Relaxed structures: ZnPb

In ZnPb, one Zn atom in 16 was replaced by Mg, Ag or Cd. All runs used one cell of 32 atoms, in which the atoms and the lattice relaxed.

ZnPb (Pm-3m), relaxed in r2SCAN:
{"group": "Pm-3m", "cell": {"a": 3.611}, "sites": [["Pb", "1a", 0, 0, 0], ["Zn", "1b", 0.5, 0.5, 0.5]]}

Mg substituting for Zn in ZnPb (Pm-3m), 1 in 16, relaxed in r2SCAN:
{"group": "Fm-3m", "cell": {"a": 14.473}, "sites": [["Mg", "4a", 0, 0, 0], ["Pb", "32f", 0.1229, 0.1229, 0.3771], ["Pb", "32f", 0.1294, 0.1294, 0.1294], ["Zn", "4b", 0, 0, 0.5], ["Zn", "8c", 0.25, 0.25, 0.25], ["Zn", "24d", 0, 0.25, 0.25], ["Zn", "24e", 0, 0, 0.2379]]}

Mg substituting for Zn in ZnPb (Pm-3m), 1 in 16, relaxed in PBE:
{"group": "Fm-3m", "cell": {"a": 14.666}, "sites": [["Mg", "4a", 0, 0, 0], ["Pb", "32f", 0.1234, 0.1234, 0.3766], ["Pb", "32f", 0.1285, 0.1285, 0.1285], ["Zn", "4b", 0, 0, 0.5], ["Zn", "8c", 0.25, 0.25, 0.25], ["Zn", "24d", 0, 0.25, 0.25], ["Zn", "24e", 0, 0, 0.2421]]}

Ag substituting for Zn in ZnPb (Pm-3m), 1 in 16, relaxed in r2SCAN:
{"group": "Fm-3m", "cell": {"a": 14.45}, "sites": [["Ag", "4b", 0, 0, 0.5], ["Pb", "32f", 0.1242, 0.1242, 0.1242], ["Pb", "32f", 0.1262, 0.1262, 0.3738], ["Zn", "4a", 0, 0, 0], ["Zn", "8c", 0.25, 0.25, 0.25], ["Zn", "24d", 0, 0.25, 0.25], ["Zn", "24e", 0, 0, 0.2545]]}

Ag substituting for Zn in ZnPb (Pm-3m), 1 in 16, relaxed in PBE:
{"group": "Fm-3m", "cell": {"a": 14.643}, "sites": [["Ag", "4b", 0, 0, 0.5], ["Pb", "32f", 0.1247, 0.1247, 0.1247], ["Pb", "32f", 0.1254, 0.1254, 0.3746], ["Zn", "4a", 0, 0, 0], ["Zn", "8c", 0.25, 0.25, 0.25], ["Zn", "24d", 0, 0.25, 0.25], ["Zn", "24e", 0, 0, 0.2517]]}

Cd substituting for Zn in ZnPb (Pm-3m), 1 in 16, relaxed in r2SCAN:
{"group": "Fm-3m", "cell": {"a": 14.492}, "sites": [["Cd", "4b", 0, 0, 0.5], ["Pb", "32f", 0.1236, 0.1236, 0.1236], ["Pb", "32f", 0.129, 0.129, 0.371], ["Zn", "4a", 0, 0, 0], ["Zn", "8c", 0.25, 0.25, 0.25], ["Zn", "24d", 0, 0.25, 0.25], ["Zn", "24e", 0, 0, 0.2572]]}

Cd substituting for Zn in ZnPb (Pm-3m), 1 in 16, relaxed in PBE:
{"group": "Fm-3m", "cell": {"a": 14.691}, "sites": [["Cd", "4a", 0, 0, 0], ["Pb", "32f", 0.1239, 0.1239, 0.3761], ["Pb", "32f", 0.1283, 0.1283, 0.1283], ["Zn", "4b", 0, 0, 0.5], ["Zn", "8c", 0.25, 0.25, 0.25], ["Zn", "24d", 0, 0.25, 0.25], ["Zn", "24e", 0, 0, 0.2456]]}
